Relaxed structures: In3Ga4P4As3

One point defect at a time was put into In3Ga4P4As3: P vacancy (next to 3 Ga and 1 In); Ga vacancy (next to 1 As and 3 P); Ga vacancy (next to 4 As). The perfect cell has 42 atoms. Its lattice was held, and the atoms relaxed.

A neutral P vacancy (next to 3 Ga and 1 In) in In3Ga4P4As3 (R3m), 42-atom cell, relaxed in r2SCAN:
41
Lattice="0 7.0224 0 6.0816 -3.5112 0 -2.0272 -1.1704 -23.2805" pbc="T T T"
Ga 2.063 -1.15 -23.211
P 0.019 0.009 -22.618
P 2.044 3.523 -22.618
In 3.991 -0.036 -20.909
In -0.036 -0.016 -20.055
In 1.995 3.488 -20.055
P 4.019 -2.199 -19.362
P 2.132 1.069 -19.362
P -0.181 4.577 -19.387
In 4.038 -2.284 -16.816
In 2.069 1.128 -16.816
In -0.074 4.639 -16.837
As 1.967 -1.205 -15.728
As 0.024 2.313 -15.728
As 4.042 2.375 -15.728
Ga 2.008 -1.181 -13.27
Ga 0 2.332 -13.27
Ga 4.047 2.345 -13.27
As 4.045 -0.005 -12.457
As -0.008 -0.004 -12.429
As 2.019 3.506 -12.429
In 0.002 0 -9.767
In 4.057 0.002 -9.785
In 2.028 3.513 -9.767
P 4.057 -2.336 -8.824
P 2.032 1.17 -8.824
P 0 4.682 -8.816
Ga 4.061 -2.334 -6.449
Ga 2.037 1.173 -6.449
Ga 0.008 4.686 -6.437
P 2.043 -1.161 -5.694
P 0.008 2.34 -5.701
P 4.058 2.348 -5.701
Ga 2.063 -1.15 -3.306
Ga 4.065 2.339 -3.316
Ga 0.004 2.351 -3.316
As 0.015 -0.018 -2.492
As 2.019 3.533 -2.492
As 4.099 0.026 -2.437
Ga 0.025 0.133 -0.035
Ga 2.155 3.466 -0.035

A neutral P vacancy (next to 3 Ga and 1 In) in In3Ga4P4As3 (R3m), 42-atom cell, relaxed in PBEsol:
41
Lattice="0 7.0013 0 6.0633 -3.5006 0 -2.0211 -1.1669 -23.2004" pbc="T T T"
Ga 2.007 -1.175 -23.157
Ga -2.017 -1.134 -23.166
Ga 0.031 2.321 -23.166
P 0.004 0.002 -22.534
P 2.025 3.503 -22.534
In 4.036 -0.004 -20.94
In -0.004 -0.002 -19.988
In 2.018 3.498 -19.988
P 4.038 -2.142 -19.332
P 2.185 1.068 -19.332
P -0.172 4.568 -19.333
In 4.041 -2.254 -16.801
In 2.09 1.126 -16.801
In -0.072 4.626 -16.801
As 1.969 -1.197 -15.687
As 0.049 2.303 -15.686
As 4.04 2.392 -15.686
Ga 2.009 -1.174 -13.227
Ga 0.009 2.326 -13.226
Ga 4.04 2.345 -13.226
As -0.002 -0.002 -12.381
As 4.04 -0.001 -12.418
As 2.019 3.5 -12.381
In 0 -0.002 -9.724
In 4.045 0.001 -9.749
In 2.019 3.502 -9.724
P 4.042 -2.329 -8.791
P 2.025 1.164 -8.791
P -0.004 4.665 -8.779
Ga 4.043 -2.33 -6.415
Ga 2.025 1.166 -6.415
Ga -0.001 4.667 -6.398
P 2.028 -1.163 -5.67
P 0.002 2.325 -5.671
P 4.036 2.34 -5.671
Ga 2.029 -1.162 -3.284
Ga 0.001 2.329 -3.285
Ga 4.038 2.337 -3.285
As 0.002 -0.029 -2.444
As 4.07 0.016 -2.44
As 1.997 3.517 -2.444

A neutral Ga vacancy (next to 1 As and 3 P) in In3Ga4P4As3 (R3m), 42-atom cell, spin-polarized, relaxed in r2SCAN:
41
Lattice="0 7.0224 0 6.0816 -3.5112 0 -2.0272 -1.1704 -23.2805" pbc="T T T"
P 4.049 -0.097 -22.776
P 0.062 0.036 -22.789
P 1.941 3.555 -22.776
In -0.014 -0.008 -20.268
In 4.047 -0.001 -20.257
In 2.022 3.506 -20.257
P 4.048 -2.35 -19.273
P 2.02 1.166 -19.278
P -0.011 4.681 -19.273
In 4.052 -2.346 -16.753
In 2.025 1.169 -16.757
In -0.005 4.682 -16.753
As 2.025 -1.171 -15.663
As -0.001 2.339 -15.663
As 4.051 2.339 -15.657
Ga 2.027 -1.169 -13.214
Ga 0.001 2.34 -13.214
Ga 4.055 2.341 -13.209
As 0.002 0.001 -12.397
As 4.055 0 -12.404
As 2.027 3.512 -12.404
In 0.005 0.003 -9.737
In 4.059 0.002 -9.748
In 2.031 3.514 -9.748
P 4.056 -2.336 -8.823
P 2.037 1.176 -8.823
P 0.004 4.68 -8.823
Ga 4.058 -2.337 -6.446
Ga 2.035 1.175 -6.446
Ga 0.005 4.683 -6.446
P 2.022 -1.16 -5.735
P 0.006 2.331 -5.735
P 4.072 2.351 -5.731
Ga 2.002 -1.149 -3.344
Ga 0.007 2.308 -3.344
Ga 4.088 2.36 -3.339
As 4.061 0.002 -2.612
As 2.033 3.516 -2.612
As 0.01 0.006 -2.442
Ga 4.047 -0.001 -0.157
Ga 2.023 3.506 -0.157

A neutral Ga vacancy (next to 1 As and 3 P) in In3Ga4P4As3 (R3m), 42-atom cell, spin-polarized, relaxed in PBEsol (doubtful):
41
Lattice="0 7.0013 0 6.0633 -3.5006 0 -2.0211 -1.1669 -23.2004" pbc="T T T"
P -0.005 -0.003 -22.79
P 4.046 0.007 -22.801
P 2.029 3.5 -22.801
In -0.01 -0.006 -20.269
In 4.046 0.021 -20.278
In 2.041 3.494 -20.278
P 4.045 -2.325 -19.274
P 2.021 1.167 -19.273
P 0.009 4.665 -19.274
In 4.044 -2.331 -16.759
In 2.024 1.168 -16.758
In 0.003 4.668 -16.759
As 2.022 -1.165 -15.638
As 0.002 2.334 -15.638
As 4.046 2.336 -15.64
Ga 2.019 -1.165 -13.179
Ga 0.001 2.331 -13.179
Ga 4.046 2.336 -13.18
As 4.042 0 -12.36
As 2.022 3.501 -12.36
As 0 0 -12.345
In 0.001 0.001 -9.677
In 4.043 0 -9.699
In 2.022 3.501 -9.699
P 4.036 -2.33 -8.762
P 2.029 1.171 -8.762
P 0 4.66 -8.762
Ga 4.037 -2.332 -6.376
Ga 2.023 1.168 -6.376
Ga -0.001 4.662 -6.376
P 1.998 -1.157 -5.658
P -0.002 2.309 -5.658
P 4.061 2.344 -5.661
Ga 1.948 -1.132 -3.258
Ga -0.007 2.253 -3.258
Ga 4.104 2.37 -3.262
As 4.035 -0.002 -2.588
As 2.016 3.496 -2.588
As -0.009 -0.005 -2.174
Ga 4.039 0.002 -0.118
Ga 2.021 3.497 -0.118

A neutral Ga vacancy (next to 4 As) in In3Ga4P4As3 (R3m), 42-atom cell, spin-polarized, relaxed in r2SCAN:
41
Lattice="0 7.0224 0 6.0816 -3.5112 0 -2.0272 -1.1704 -23.2805" pbc="T T T"
P 0.004 0.003 -22.754
P 4.054 -0.006 -22.751
P 2.021 3.514 -22.751
In -0.011 -0.006 -20.18
In 4.053 0.011 -20.175
In 2.036 3.504 -20.175
P 4.054 -2.344 -19.244
P 2.027 1.17 -19.243
P -0.003 4.683 -19.244
In 4.073 -2.803 -16.689
In 2.414 1.394 -16.684
In -0.391 4.929 -16.689
As 2.04 -1.18 -15.856
As -0.002 2.357 -15.856
As 4.05 2.338 -13.488
Ga 2.027 -1.173 -13.429
Ga -0.002 2.342 -13.429
As -0.026 -0.015 -12.488
As 4.052 0.027 -12.482
As 2.049 3.496 -12.482
In -0.011 -0.006 -9.825
In 4.054 0.014 -9.822
In 2.039 3.504 -9.822
P 4.055 -2.332 -8.91
P 2.019 1.166 -8.909
P 0.008 4.678 -8.91
Ga 4.054 -2.339 -6.538
Ga 2.025 1.169 -6.537
Ga 0.002 4.681 -6.538
P 2.027 -1.17 -5.823
P 0 2.34 -5.823
P 4.055 2.341 -5.829
Ga 4.055 2.341 -3.451
Ga 2.026 -1.17 -3.448
Ga 0 2.34 -3.448
As 4.054 0 -2.652
As 2.027 3.511 -2.652
As -0.001 -0.001 -2.646
Ga -0.001 -0.001 -0.176
Ga 4.054 0 -0.185
Ga 2.027 3.511 -0.185

A neutral Ga vacancy (next to 4 As) in In3Ga4P4As3 (R3m), 42-atom cell, spin-polarized, relaxed in PBEsol:
41
Lattice="0 7.0013 0 6.0633 -3.5006 0 -2.0211 -1.1669 -23.2004" pbc="T T T"
P 0.005 0.003 -22.663
P 4.041 -0.008 -22.66
P 2.014 3.503 -22.66
In -0.012 -0.007 -20.098
In 4.04 0.013 -20.094
In 2.032 3.492 -20.094
P 4.042 -2.337 -19.162
P 2.021 1.167 -19.159
P -0.003 4.669 -19.162
In 4.06 -2.806 -16.617
In 2.419 1.397 -16.611
In -0.4 4.919 -16.617
As 2.033 -1.176 -15.814
As -0.001 2.349 -15.814
As 4.037 2.33 -13.501
Ga 2.021 -1.169 -13.387
Ga -0.002 2.335 -13.387
As -0.032 -0.018 -12.46
As 4.039 0.032 -12.454
As 2.048 3.482 -12.454
In -0.014 -0.008 -9.805
In 4.043 0.018 -9.801
In 2.037 3.492 -9.801
P 4.043 -2.322 -8.889
P 2.011 1.161 -8.888
P 0.011 4.662 -8.889
Ga 4.043 -2.331 -6.519
Ga 2.019 1.166 -6.519
Ga 0.003 4.666 -6.519
P 2.021 -1.167 -5.808
P 0 2.333 -5.808
P 4.043 2.334 -5.816
Ga 2.02 -1.167 -3.436
Ga 0 2.333 -3.436
Ga 4.043 2.334 -3.44
As -0.001 -0.001 -2.628
As 4.042 0 -2.636
As 2.021 3.5 -2.636
Ga -0.002 -0.001 -0.16
Ga 4.042 0 -0.171
Ga 2.021 3.5 -0.171
